Relaxed structures: TaNbW2S8

Biaxial strain was applied to TaNbW2S8 in the (010) plane. Positive strain is tensile. Indices refer to the conventional cell of the ordered crystal (Pmm2). The atoms and the rest of the lattice relaxed, so that the only stress is the imposed one.

TaNbW2S8 (Pmm2), +1.5% biaxial strain in the (010) plane, relaxed in PBE+D3(BJ) (GPAW):
{"group": "Pmm2", "cell": {"a": 3.28, "b": 11.925, "c": 5.692}, "sites": [["Nb", "1a", 0, 0, 0.1722], ["S", "2g", 0, 0.128, 0.8288], ["S", "2g", 0, 0.3693, 0.161], ["S", "2h", 0.5, 0.1305, 0.3397], ["S", "2h", 0.5, 0.3715, 0.6706], ["Ta", "1d", 0.5, 0.5, 0.3287], ["W", "1b", 0, 0.5, 0.8349], ["W", "1c", 0.5, 0, 0.6639]]}

TaNbW2S8 (Pmm2), +3% biaxial strain in the (010) plane, relaxed in PBE+D3(BJ) (GPAW):
{"group": "Pmm2", "cell": {"a": 3.328, "b": 11.876, "c": 5.776}, "sites": [["Nb", "1a", 0, 0, 0.172], ["S", "2g", 0, 0.1272, 0.828], ["S", "2g", 0, 0.3702, 0.1608], ["S", "2h", 0.5, 0.1296, 0.3402], ["S", "2h", 0.5, 0.3724, 0.6711], ["Ta", "1d", 0.5, 0.5, 0.3288], ["W", "1b", 0, 0.5, 0.8351], ["W", "1c", 0.5, 0, 0.6638]]}

TaNbW2S8 (Pmm2), +4.5% biaxial strain in the (010) plane, relaxed in PBE+D3(BJ) (GPAW):
{"group": "Pmm2", "cell": {"a": 3.377, "b": 11.805, "c": 5.86}, "sites": [["Nb", "1a", 0, 0, 0.1718], ["S", "2g", 0, 0.1266, 0.8271], ["S", "2g", 0, 0.3708, 0.1607], ["S", "2h", 0.5, 0.1289, 0.3406], ["S", "2h", 0.5, 0.373, 0.6717], ["Ta", "1d", 0.5, 0.5, 0.329], ["W", "1b", 0, 0.5, 0.8353], ["W", "1c", 0.5, 0, 0.6637]]}

TaNbW2S8 (Pmm2), +4.5% biaxial strain in the (010) plane, other dimensions held, relaxed in PBE+D3(BJ) (GPAW):
{"group": "Pmm2", "cell": {"a": 3.377, "b": 11.962, "c": 5.86}, "sites": [["Nb", "1a", 0, 0, 0.1719], ["S", "2g", 0, 0.1252, 0.8272], ["S", "2g", 0, 0.3723, 0.1607], ["S", "2h", 0.5, 0.1275, 0.3405], ["S", "2h", 0.5, 0.3745, 0.6717], ["Ta", "1d", 0.5, 0.5, 0.329], ["W", "1b", 0, 0.5, 0.8353], ["W", "1c", 0.5, 0, 0.6636]]}
